Relaxed structures from a DFT study of Ti on In's site in ZnInGaO4 (R3m)

They can include metastable forms and reference structures, such as a clean host or a free molecule. Learned potentials proposed many of the starting structures, and made any amorphous part.

A periodic cell (Ga9In8O36TiZn9, charge +1), relaxed in r2SCAN:
63
Lattice="-4.966 -8.6013 0 4.966 -8.6013 0 -1.6553 -4.7785 8.5883" pbc="T T T"
Zn 0.018 -11.479 0.006
Zn -4.963 -8.604 0.014
O 0.016 -15.257 0.526
O -1.654 -12.427 0.544
O -3.283 -9.574 0.536
O 0.003 -9.558 0.543
O 3.289 -9.589 0.526
O 1.659 -6.693 0.549
O 1.67 -12.434 0.585
O -1.665 -6.683 0.563
O -0.011 -3.819 0.563
O 0.001 -17.202 2.372
Ga 0.005 -15.31 2.512
O -1.638 -14.345 2.54
Ga -1.649 -12.423 2.513
Ga 1.656 -12.423 2.538
O 0.003 -11.47 2.497
Ga 0.004 -9.563 2.513
Ga 3.33 -9.55 2.514
Ga -3.322 -9.55 2.511
O -1.66 -8.607 2.549
O 1.672 -8.611 2.541
Ga -1.661 -6.692 2.537
Ga 1.663 -6.694 2.526
O 0.003 -5.735 2.539
Ga -0.001 -3.815 2.537
O 1.643 -14.345 2.578
O -3.308 -11.46 2.551
O 3.314 -11.451 2.577
O -1.503 -18.064 4.499
O -0.005 -15.47 4.499
O -3.293 -15.301 4.505
O -4.964 -12.409 4.514
O -1.643 -12.42 4.47
O 1.648 -12.418 4.487
O 0.003 -9.57 4.469
O -3.454 -9.473 4.489
O -1.667 -6.699 4.514
In -1.648 -14.34 5.513
In 1.648 -14.342 5.518
In -3.307 -11.454 5.506
In -0.003 -11.466 5.546
In 3.314 -11.455 5.52
In -1.664 -8.612 5.506
In 1.664 -8.606 5.512
Ti -0.007 -17.197 5.612
In -0.001 -5.733 5.578
O -1.494 -16.339 6.586
O -3.295 -13.365 6.598
O -0.004 -13.412 6.574
O -1.686 -10.494 6.588
O 1.68 -10.492 6.575
O -4.957 -10.318 6.572
O -3.475 -7.75 6.572
O -0.004 -7.665 6.598
O -1.67 -4.769 6.617
Zn -3.306 -13.377 8.567
Zn 0.003 -13.387 8.557
Zn -4.957 -10.497 8.567
Zn -1.658 -10.512 8.576
Zn 1.662 -10.513 8.558
Zn -3.32 -7.661 8.568
Zn -0.001 -7.653 8.566

A periodic cell (Ga25In24O100TiZn25, charge +1), relaxed in r2SCAN:
175
Lattice="-8.2766 -4.7785 8.5883 0 9.557 8.5883 -8.2766 4.7785 -8.5883" pbc="T T T"
O -8.274 4.777 -6.177
Ga -9.911 3.833 -6.077
Ga -6.637 3.832 -6.072
Ga -8.275 6.666 -6.077
O -9.776 3.911 -4.089
O -6.769 3.909 -4.09
O -8.275 6.51 -4.089
In -9.928 1.932 -3.066
In -6.622 1.933 -3.067
In -11.566 4.768 -3.065
In -4.985 4.768 -3.067
In -9.913 7.632 -3.065
In -6.637 7.632 -3.066
In -13.24 1.911 -3.05
In -3.311 1.912 -3.049
Ti -8.278 4.78 -2.972
In -8.275 10.51 -3.05
O -11.549 2.887 -1.999
O -4.999 2.886 -1.999
O -8.276 3.067 -2.007
O -9.755 5.632 -2.005
O -6.795 5.634 -2.007
O -8.274 8.558 -1.999
Zn -11.588 2.866 -0.016
Zn -8.275 2.882 -0.003
Zn -4.964 2.866 -0.016
Zn -9.918 5.726 0.003
Zn -6.634 5.726 -0.003
Zn -8.276 8.603 -0.016
O -9.925 1.923 0.546
O -6.627 1.922 0.547
O -11.574 4.777 0.546
O -4.978 4.778 0.547
O -9.924 7.635 0.546
O -6.628 7.634 0.546
O -13.243 1.911 0.554
O -3.309 1.911 0.555
O -8.274 4.777 0.575
O -8.276 10.513 0.554
Ga -11.589 -0.958 2.522
Ga -8.275 -0.954 2.526
Ga -4.961 -0.958 2.522
O -13.258 -0.007 2.541
O -9.935 0.002 2.506
O -6.614 0.002 2.508
O -3.29 -0.008 2.541
Ga -13.251 1.905 2.524
Ga -9.934 1.911 2.53
Ga -6.617 1.91 2.53
Ga -3.3 1.905 2.524
O -14.912 2.853 2.542
O -11.599 2.859 2.519
O -8.275 2.862 2.518
O -4.952 2.859 2.518
O -1.638 2.853 2.541
Ga -14.899 4.775 2.523
Ga -11.588 4.775 2.53
Ga -8.274 4.777 2.54
Ga -4.963 4.776 2.53
Ga -1.651 4.775 2.523
O -13.241 5.727 2.507
O -9.933 5.735 2.511
O -6.616 5.736 2.518
O -3.309 5.727 2.507
Ga -13.239 7.643 2.526
Ga -9.929 7.648 2.53
Ga -6.622 7.647 2.53
Ga -3.311 7.643 2.526
O -11.58 8.603 2.507
O -8.275 8.615 2.518
O -4.97 8.602 2.506
Ga -11.585 10.516 2.523
Ga -8.275 10.524 2.524
Ga -4.965 10.515 2.522
O -9.927 11.488 2.541
O -6.623 11.486 2.541
O -11.602 -0.957 4.473
O -8.275 -0.951 4.478
O -4.947 -0.957 4.474
O -13.275 1.892 4.495
O -9.941 1.91 4.485
O -6.609 1.91 4.486
O -3.275 1.891 4.497
O -14.905 4.763 4.473
O -11.591 4.77 4.485
O -8.276 4.778 4.485
O -4.959 4.769 4.486
O -1.645 4.763 4.474
O -13.237 7.642 4.477
O -3.314 7.642 4.478
O -9.927 7.654 4.484
O -6.625 7.654 4.485
O -11.578 10.527 4.474
O -4.972 10.526 4.474
O -8.276 10.551 4.495
In -8.275 -2.865 5.545
In -14.894 8.599 5.545
In -11.582 8.607 5.55
In -1.656 8.598 5.545
In -9.939 0 5.55
In -6.611 -0.001 5.55
In -11.592 2.863 5.563
In -8.276 2.864 5.557
In -4.958 2.863 5.563
In -13.245 5.726 5.55
In -9.933 5.735 5.557
In -6.618 5.735 5.557
In -3.305 5.725 5.55
In -8.275 8.607 5.562
In -4.97 8.608 5.551
O -9.942 -1.912 6.6
O -6.607 -1.912 6.6
O -11.626 0.943 6.609
O -8.275 0.949 6.611
O -4.924 0.943 6.61
O -13.272 3.794 6.61
O -9.936 3.819 6.614
O -6.615 3.819 6.614
O -3.278 3.793 6.61
O -14.902 6.679 6.6
O -11.592 6.692 6.611
O -8.276 6.696 6.614
O -4.959 6.692 6.612
O -1.648 6.678 6.6
O -13.235 9.566 6.6
O -9.922 9.597 6.609
O -6.63 9.597 6.609
O -3.315 9.565 6.6
Zn -9.93 -1.912 8.568
Zn -6.621 -1.912 8.567
Zn -11.588 0.955 8.581
Zn -8.275 0.952 8.581
Zn -4.964 0.954 8.582
Zn -13.243 3.822 8.582
Zn -9.93 3.823 8.584
Zn -6.62 3.823 8.584
Zn -3.309 3.822 8.582
Zn -14.897 6.691 8.568
Zn -11.589 6.691 8.581
Zn -8.275 6.689 8.584
Zn -4.962 6.692 8.582
Zn -1.655 6.691 8.568
Zn -13.243 9.556 8.568
Zn -9.931 9.558 8.582
Zn -6.62 9.558 8.581
Zn -3.309 9.556 8.568
O -8.276 -2.852 9.129
O -9.935 -0.008 9.145
O -6.616 -0.008 9.145
O -11.59 2.865 9.144
O -8.275 2.863 9.144
O -4.961 2.864 9.144
O -13.251 5.734 9.145
O -9.934 5.736 9.144
O -6.617 5.736 9.144
O -3.301 5.734 9.146
O -14.883 8.593 9.132
O -11.591 8.609 9.145
O -8.276 8.605 9.143
O -4.961 8.609 9.146
O -1.668 8.594 9.129
O -8.275 0.952 11.095
Ga -8.275 2.867 11.111
O -9.932 3.82 11.095
O -6.616 3.82 11.096
Ga -9.93 5.733 11.112
Ga -6.62 5.733 11.111
O -11.587 6.69 11.093
O -8.274 6.692 11.096
O -4.962 6.69 11.095
O -8.275 2.866 13.062
O -9.93 5.733 13.063
O -6.619 5.733 13.062
O -8.275 4.778 15.196
Zn -8.275 4.778 17.166

A periodic cell (Ga9In8O36TiZn9, charge +1), relaxed in HSE06:
63
Lattice="-4.966 -8.6013 0 4.966 -8.6013 0 -1.6553 -4.7785 8.5883" pbc="T T T"
Zn 0.02 -11.48 0.005
Zn -4.966 -8.602 0.005
O 0.013 -15.261 0.53
O -1.653 -12.426 0.549
O -3.289 -9.57 0.543
O 0.002 -9.559 0.549
O 3.291 -9.584 0.531
O 1.67 -12.433 0.593
O -1.666 -6.683 0.565
O 1.656 -6.691 0.554
O -0.011 -3.818 0.564
O 0 -17.202 2.387
Ga 0.004 -15.31 2.513
O -1.638 -14.346 2.547
Ga -1.649 -12.424 2.515
Ga 1.658 -12.425 2.539
O 0.004 -11.47 2.503
Ga 0.004 -9.562 2.515
Ga 3.33 -9.551 2.514
Ga -3.323 -9.55 2.513
O 1.673 -8.61 2.548
Ga -1.66 -6.693 2.535
Ga 1.665 -6.695 2.528
O 0.005 -5.736 2.549
Ga 0.001 -3.816 2.535
O 1.645 -14.348 2.576
O -3.308 -11.46 2.554
O 3.317 -11.452 2.575
O -1.66 -8.607 2.553
O -1.5 -18.064 4.505
O -0.004 -15.473 4.505
O -3.29 -15.303 4.511
O -4.964 -12.406 4.516
O -1.645 -12.423 4.472
O 1.652 -12.422 4.487
O 0.004 -9.566 4.472
O -3.457 -9.472 4.496
O -1.669 -6.7 4.516
In -1.644 -14.342 5.514
In 1.645 -14.345 5.519
In -3.307 -11.451 5.507
In -0.001 -11.467 5.537
In 3.314 -11.454 5.52
In -1.667 -8.613 5.507
In 1.668 -8.607 5.513
Ti -0.006 -17.197 5.608
In 0 -5.733 5.578
O -1.482 -16.346 6.571
O -3.295 -13.366 6.589
O -0.003 -13.408 6.565
O -1.681 -10.497 6.575
O 1.679 -10.494 6.566
O -4.958 -10.307 6.559
O -3.485 -7.754 6.559
O -0.003 -7.665 6.588
O -1.67 -4.769 6.599
Zn 0.005 -19.095 8.566
Zn 1.641 -16.261 8.567
Zn -3.308 -13.376 8.567
Zn 0.001 -13.386 8.558
Zn -1.661 -10.51 8.574
Zn 1.66 -10.511 8.558
Zn -0.002 -7.65 8.566

A periodic cell (Ga9In8O36TiZn9, net moment 1 μB), relaxed in HSE06:
63
Lattice="-4.966 -8.6013 0 4.966 -8.6013 0 -1.6553 -4.7785 8.5883" pbc="T T T"
Zn 0 -17.202 0.011
O 0.011 -15.269 0.548
O 3.298 -9.577 0.548
O -1.652 -12.424 0.556
O 1.663 -12.428 0.577
O -3.293 -9.566 0.553
O 0.002 -9.56 0.556
O -1.667 -6.686 0.557
O 1.659 -6.692 0.556
O -0.009 -3.814 0.557
O 0.004 -17.203 2.422
Ga 0.007 -15.303 2.532
O -1.644 -14.34 2.531
Ga -1.648 -12.424 2.522
Ga 1.659 -12.425 2.53
O -3.306 -11.468 2.532
O 0.005 -11.47 2.519
Ga -3.315 -9.553 2.531
Ga 0.005 -9.561 2.522
Ga 3.326 -9.555 2.532
O -1.652 -8.603 2.532
O 1.667 -8.607 2.531
Ga -1.657 -6.69 2.526
Ga 1.661 -6.692 2.526
O 0.004 -5.735 2.508
Ga 0 -3.819 2.526
O 1.654 -14.34 2.552
O 3.315 -11.462 2.552
O -1.575 -18.107 4.492
O -0.003 -15.384 4.492
O -3.312 -15.289 4.484
O -4.963 -12.428 4.488
O -1.65 -12.427 4.478
O 1.659 -12.425 4.485
O 0.006 -9.559 4.478
O -3.375 -9.519 4.484
O -1.65 -6.689 4.488
In -1.645 -14.351 5.537
In 1.649 -14.349 5.538
In -3.313 -11.452 5.532
In 0.002 -11.468 5.546
In 3.32 -11.454 5.538
In -1.669 -8.605 5.532
In 1.675 -8.6 5.536
Ti 0.002 -17.202 5.555
In -0.001 -5.732 5.568
O -1.594 -16.28 6.576
O -3.303 -13.372 6.595
O 0 -13.387 6.587
O -1.66 -10.508 6.593
O 1.664 -10.506 6.587
O -4.961 -10.429 6.563
O -3.379 -7.689 6.562
O -0.001 -7.653 6.595
O -1.663 -4.772 6.606
Zn -0.001 -19.097 8.539
Zn 1.641 -16.253 8.54
Zn -1.642 -16.255 8.555
Zn -3.308 -13.378 8.57
Zn 0.003 -13.387 8.568
Zn -1.659 -10.51 8.579
Zn 1.663 -10.512 8.568
Zn 0 -7.647 8.57

A periodic cell (Ga9In8O36TiZn9, charge +1), relaxed in DD-RSH-CAM:
63
Lattice="-4.966 -8.6013 0 4.966 -8.6013 0 -1.6553 -4.7785 8.5883" pbc="T T T"
Zn 0.022 -11.481 0.008
Zn -4.966 -8.602 0.01
O 0.015 -15.261 0.541
O 3.291 -9.585 0.541
O -1.653 -12.425 0.561
O 1.67 -12.434 0.602
O -3.288 -9.57 0.553
O 0.002 -9.56 0.561
O -1.668 -6.683 0.574
O 1.656 -6.691 0.565
O -0.012 -3.816 0.574
O 0 -17.202 2.389
Ga 0.004 -15.31 2.514
Ga -1.648 -12.424 2.518
Ga 1.657 -12.425 2.54
O 0.003 -11.47 2.505
Ga 0.004 -9.563 2.519
Ga 3.33 -9.551 2.515
Ga -3.324 -9.549 2.514
Ga -1.659 -6.693 2.536
Ga 1.665 -6.695 2.531
Ga 0.001 -3.817 2.536
O -1.638 -14.346 2.551
O 1.645 -14.349 2.579
O -3.308 -11.459 2.558
O 3.317 -11.452 2.578
O -1.661 -8.608 2.557
O 1.673 -8.61 2.553
O 0.005 -5.737 2.55
O -1.497 -18.063 4.503
O -0.004 -15.476 4.502
O -3.287 -15.304 4.51
O -4.965 -12.404 4.513
O -1.648 -12.423 4.472
O 1.654 -12.423 4.483
O 0.002 -9.564 4.472
O -3.458 -9.472 4.494
O -1.672 -6.7 4.513
In -1.64 -14.341 5.515
In 1.643 -14.342 5.519
In -3.306 -11.452 5.508
In 0.002 -11.469 5.532
In 3.31 -11.454 5.519
In -1.668 -8.612 5.508
In 1.668 -8.609 5.514
Ti -0.006 -17.197 5.593
In -0.001 -5.732 5.574
O -4.96 -10.299 6.541
O -3.493 -7.756 6.542
O -1.474 -16.351 6.555
O -3.296 -13.368 6.577
O -0.003 -13.406 6.555
O -1.678 -10.498 6.561
O 1.677 -10.495 6.555
O -0.002 -7.662 6.576
O -1.669 -4.77 6.588
Zn 0.004 -19.093 8.566
Zn 1.639 -16.261 8.567
Zn -3.307 -13.377 8.569
Zn 0.001 -13.387 8.562
Zn -1.662 -10.509 8.577
Zn 1.662 -10.51 8.562
Zn -0.001 -7.65 8.569

A periodic cell (Ga9In8O36TiZn9, net moment 1 μB), relaxed in DD-RSH-CAM:
63
Lattice="-4.966 -8.6013 0 4.966 -8.6013 0 -1.6553 -4.7785 8.5883" pbc="T T T"
Zn 0 -17.202 0.017
O 0.011 -15.269 0.558
O -1.652 -12.424 0.568
O 1.663 -12.428 0.588
O -3.293 -9.566 0.564
O 0.003 -9.559 0.568
O 3.298 -9.576 0.558
O -1.665 -6.687 0.569
O 1.659 -6.691 0.568
O -0.007 -3.815 0.569
O 0.003 -17.203 2.426
Ga 0.007 -15.303 2.535
O -1.644 -14.34 2.529
O 1.654 -14.34 2.55
Ga -1.648 -12.424 2.528
Ga 1.659 -12.425 2.534
O -3.306 -11.468 2.531
O 0.005 -11.47 2.519
O 3.315 -11.463 2.55
Ga -3.316 -9.553 2.534
Ga 0.005 -9.562 2.528
Ga 3.326 -9.555 2.535
O -1.652 -8.604 2.53
O 1.666 -8.607 2.529
Ga -1.657 -6.69 2.532
Ga 1.662 -6.692 2.531
O 0.004 -5.735 2.508
Ga 0 -3.819 2.532
O -1.583 -18.113 4.49
O -0.002 -15.374 4.49
O -3.31 -15.29 4.484
O -4.963 -12.428 4.488
O -1.651 -12.426 4.479
O 1.659 -12.425 4.484
O 0.005 -9.558 4.479
O -3.368 -9.523 4.483
O -1.65 -6.689 4.488
Ti 0.001 -17.201 5.543
In -1.646 -14.35 5.528
In 1.65 -14.348 5.529
In -3.314 -11.455 5.524
In 0.003 -11.469 5.535
In 3.32 -11.455 5.529
In -1.668 -8.603 5.524
In 1.674 -8.6 5.527
In 0 -5.732 5.556
O -1.599 -16.277 6.568
O -3.305 -13.373 6.586
O -0.001 -13.386 6.576
O -1.66 -10.508 6.581
O 1.662 -10.506 6.576
O -4.962 -10.436 6.554
O -3.374 -7.685 6.554
O -0.001 -7.651 6.586
O -1.66 -4.773 6.597
Zn 0 -19.098 8.545
Zn 1.642 -16.254 8.545
Zn -1.642 -16.254 8.561
Zn -3.308 -13.379 8.575
Zn 0.003 -13.386 8.571
Zn -1.659 -10.51 8.582
Zn 1.663 -10.511 8.571
Zn 0.001 -7.647 8.575
